Relaxed structures: Mg4ZnS4Te

In Mg4ZnS4Te, every Mg atom was replaced by Cu, Cd or Hg. Each began in the structure of Mg4ZnS4Te, and the atoms and the lattice relaxed within its symmetry.

Mg4ZnS4Te (I-4), relaxed in mBEEF (VASP):
{"group": "I-4", "cell": {"a": 9.108, "c": 5.75}, "sites": [["Mg", "8g", 0.1107, 0.7177, 0.5261], ["S", "8g", 0.0955, 0.1902, 0.7565], ["Te", "2c", 0, 0.5, 0.25], ["Zn", "2a", 0, 0, 0]]}

Mg4ZnS4Te (I-4), relaxed in LC-ωPBE (VASP):
{"group": "I-4", "cell": {"a": 9.03, "c": 5.7}, "sites": [["Mg", "8g", 0.1113, 0.7185, 0.5275], ["S", "8g", 0.0947, 0.1882, 0.759], ["Te", "2c", 0, 0.5, 0.25], ["Zn", "2a", 0, 0, 0]]}

Mg4ZnS4Te (I-4), relaxed in HSE06 (our DFT code):
{"group": "I-4", "cell": {"a": 9.109, "c": 5.764}, "sites": [["Mg", "8g", 0.1112, 0.7182, 0.5271], ["S", "8g", 0.0952, 0.1892, 0.7576], ["Te", "2c", 0, 0.5, 0.25], ["Zn", "2a", 0, 0, 0]]}

ZnCu4S4Te (I-4), relaxed in PBEsol (our DFT code):
{"group": "I-4", "cell": {"a": 8.345, "c": 5.341}, "sites": [["Cu", "8g", 0.1098, 0.7193, 0.5229], ["S", "8g", 0.1007, 0.2022, 0.7471], ["Te", "2c", 0, 0.5, 0.25], ["Zn", "2a", 0, 0, 0]]}

ZnCu4S4Te (I-4), relaxed in mBEEF (VASP):
{"group": "I-4", "cell": {"a": 8.451, "c": 5.403}, "sites": [["Cu", "8g", 0.1067, 0.7165, 0.5204], ["S", "8g", 0.1021, 0.202, 0.7479], ["Te", "2c", 0, 0.5, 0.25], ["Zn", "2a", 0, 0, 0]]}

ZnCd4S4Te (I-4), relaxed in PBEsol (our DFT code):
{"group": "I-4", "cell": {"a": 9.244, "c": 5.855}, "sites": [["Cd", "8g", 0.1107, 0.7171, 0.5248], ["S", "8g", 0.0923, 0.184, 0.766], ["Te", "2c", 0, 0.5, 0.25], ["Zn", "2a", 0, 0, 0]]}

ZnCd4S4Te (I-4), relaxed in mBEEF (VASP):
{"group": "I-4", "cell": {"a": 9.395, "c": 5.936}, "sites": [["Cd", "8g", 0.1094, 0.7158, 0.5215], ["S", "8g", 0.0921, 0.185, 0.7659], ["Te", "2c", 0, 0.5, 0.25], ["Zn", "2a", 0, 0, 0]]}

ZnCd4S4Te (I-4), relaxed in HSE06 (our DFT code):
{"group": "I-4", "cell": {"a": 9.35, "c": 5.92}, "sites": [["Cd", "8g", 0.1102, 0.7168, 0.5239], ["S", "8g", 0.0925, 0.1849, 0.7652], ["Te", "2c", 0, 0.5, 0.25], ["Zn", "2a", 0, 0, 0]]}

ZnHg4S4Te (I-4), relaxed in PBEsol (our DFT code):
{"group": "I-4", "cell": {"a": 9.289, "c": 5.901}, "sites": [["Hg", "8g", 0.11, 0.7141, 0.5285], ["S", "8g", 0.0924, 0.1818, 0.7658], ["Te", "2c", 0, 0.5, 0.25], ["Zn", "2a", 0, 0, 0]]}

ZnHg4S4Te (I-4), relaxed in mBEEF (VASP):
{"group": "I-4", "cell": {"a": 9.409, "c": 5.945}, "sites": [["Hg", "8g", 0.1062, 0.7119, 0.5213], ["S", "8g", 0.0924, 0.1842, 0.7664], ["Te", "2c", 0, 0.5, 0.25], ["Zn", "2a", 0, 0, 0]]}

ZnHg4S4Te (I-4), relaxed in LC-ωPBE (VASP):
{"group": "I-4", "cell": {"a": 9.236, "c": 5.839}, "sites": [["Hg", "8g", 0.1088, 0.7136, 0.5272], ["S", "8g", 0.093, 0.1834, 0.765], ["Te", "2c", 0, 0.5, 0.25], ["Zn", "2a", 0, 0, 0]]}

ZnHg4S4Te (I-4), relaxed in HSE06 (our DFT code):
{"group": "I-4", "cell": {"a": 9.38, "c": 5.952}, "sites": [["Hg", "8g", 0.1088, 0.7138, 0.5269], ["S", "8g", 0.0928, 0.1833, 0.7651], ["Te", "2c", 0, 0.5, 0.25], ["Zn", "2a", 0, 0, 0]]}
